Relaxed structures: Li2NiAlO4

Biaxial strain was applied to Li2NiAlO4 in the (001) plane. Positive strain is tensile. Indices refer to the conventional cell of the ordered crystal (C2/m). The atoms and the rest of the lattice relaxed, so that the only stress is the imposed one.

Li2NiAlO4 (C2/m), -3% biaxial strain in the (001) plane, spin-polarized, relaxed in PBEsol (VASP):
{"group": "C2/m", "cell": {"a": 9.325, "b": 2.755, "c": 4.949, "beta": 98.68}, "sites": [["Al", "2b", 0, 0.5, 0], ["Li", "4i", 0.2425, 0.5, 0.7453], ["Ni", "2c", 0, 0, 0.5], ["O", "4i", 0.1116, 0.5, 0.3592], ["O", "4i", 0.1125, 0, 0.8765]]}

Li2NiAlO4 (C2/m), -1.5% biaxial strain in the (001) plane, spin-polarized, relaxed in PBEsol (VASP):
{"group": "C2/m", "cell": {"a": 9.472, "b": 2.798, "c": 4.889, "beta": 99.63}, "sites": [["Al", "2b", 0, 0.5, 0], ["Li", "4i", 0.2423, 0.5, 0.7414], ["Ni", "2c", 0, 0, 0.5], ["O", "4i", 0.11, 0, 0.8734], ["O", "4i", 0.1121, 0.5, 0.3597]]}

Li2NiAlO4 (C2/m), +1.5% biaxial strain in the (001) plane, spin-polarized, relaxed in PBEsol (VASP):
{"group": "C2/m", "cell": {"a": 9.76, "b": 2.883, "c": 4.82, "beta": 101.01}, "sites": [["Al", "2b", 0, 0.5, 0], ["Li", "4i", 0.2428, 0.5, 0.7413], ["Ni", "2c", 0, 0, 0.5], ["O", "4i", 0.1072, 0, 0.8755], ["O", "4i", 0.1104, 0.5, 0.3643]]}

Li2NiAlO4 (C2/m), +3% biaxial strain in the (001) plane, spin-polarized, relaxed in PBEsol (VASP):
{"group": "C2/m", "cell": {"a": 9.904, "b": 2.925, "c": 4.795, "beta": 101.82}, "sites": [["Al", "2b", 0, 0.5, 0], ["Li", "4i", 0.2431, 0.5, 0.7423], ["Ni", "2c", 0, 0, 0.5], ["O", "4i", 0.1061, 0, 0.8782], ["O", "4i", 0.1092, 0.5, 0.3675]]}

Li2NiAlO4 (C2/m), +3% biaxial strain in the (001) plane, other dimensions held, spin-polarized, relaxed in PBEsol (VASP):
{"group": "C2/m", "cell": {"a": 9.904, "b": 2.925, "c": 4.855, "beta": 100.6}, "sites": [["Al", "2b", 0, 0.5, 0], ["Li", "4i", 0.242, 0.5, 0.74], ["Ni", "2c", 0, 0, 0.5], ["O", "4i", 0.1053, 0, 0.8732], ["O", "4i", 0.1085, 0.5, 0.3627]]}
